Relaxed structures: NiBrI

In NiBrI, every Ni atom was replaced by Fe, Co or Pd. Each began in the structure of NiBrI, and the atoms and the lattice relaxed within its symmetry.

NiBrI (R3m), spin-polarized, relaxed in rev-vdW-DF2 (VASP):
{"group": "R3m", "cell": {"a": 3.796, "c": 18.348}, "sites": [["Br", "3a", 0, 0, 0.7446], ["I", "3a", 0, 0, 0.2527], ["Ni", "3a", 0, 0, 0.0027]]}

PdBrI (R3m), held on the lattice of NiBrI, relaxed in rev-vdW-DF2 (VASP):
{"group": "R3m", "cell": {"a": 3.796, "c": 18.352}, "sites": [["Br", "3a", 0, 0, 0.7525], ["I", "3a", 0, 0, 0.2453], ["Pd", "3a", 0, 0, 0.0022]]}
